Mg3AlSi8 (R-3m)

This crystal was derived from MgSi2 (R-3m) by replacing 25% of the Mg by Al in an ordered pattern.

Method
Structure relaxed by PBEsol in the program VASP. Relaxed separately: the machine-learned potential PET-OMat-S and r2SCAN (VASP).

Computing times, on virtual CPUs of a shared server
Method | k-points | One run
PBEsol (VASP) | 5×5×5 | 56 s on 1 CPU
r2SCAN (VASP) | 5×5×5 | 3 min on 1 CPU
PET-OMat-S | n/a | under 1 s on 1 CPU
One run is the wall time to compute the 12-atom cell from scratch, at fixed geometry with those k-points, plus any analysis of its bands, orbitals and charges, which differs between methods.

The density of states is a broadened average over interpolated bands, and can be 20% or more from the value at the Fermi level itself. PBEsol: This metal's shear constants change too much with the k-mesh or smearing to give.

Structure
The crystal is trigonal, R-3m (No. 166, hexagonal axes), with a = 7.387 Å, c = 14.145 Å. Its sites are Al 3a (0, 0, 0); Mg 9e (0, 1/2, 0); Si 18h (0.1643, 0.3286, 0.1296), 6c (0, 0, 0.2054).

Stability
At 0 K, PBEsol finds it unstable, with imaginary vibration at the zone centre (down to 42i cm⁻¹). In PBEsol it is unstable against its elements.

Properties
Property | Method and value
Formation energy (eV/atom) | PBEsol gives 0.050, PET-OMat-S gives 0.085, r2SCAN gives 0.110
Volume per atom (Å³) | PBEsol gives 18.57, PET-OMat-S gives 19.13, r2SCAN gives 18.74
Bulk modulus (GPa) | PBEsol gives 69, PET-OMat-S gives 62
Density of states within 0.4 eV of E_F (states/eV per atom) | PBEsol gives 0.23, r2SCAN gives 0.22

It has no band gap in PBEsol.